Relaxed structures: RuSi

In RuSi, every Ru atom was replaced by Ni, Pd or Ir. Each began in the structure of RuSi, and the atoms and the lattice relaxed within its symmetry.

IrSi (P213), relaxed in PBE (VASP):
{"group": "P2_13", "cell": {"a": 4.77}, "sites": [["Ir", "4a", 0.1691, 0.1691, 0.1691], ["Si", "4a", 0.1609, 0.3391, 0.6609]]}

NiSi (P213), held on the lattice of RuSi, relaxed in PBE (VASP):
{"group": "P2_13", "cell": {"a": 4.735}, "sites": [["Ni", "4a", 0.1342, 0.1342, 0.1342], ["Si", "4a", 0.1576, 0.3424, 0.6576]]}
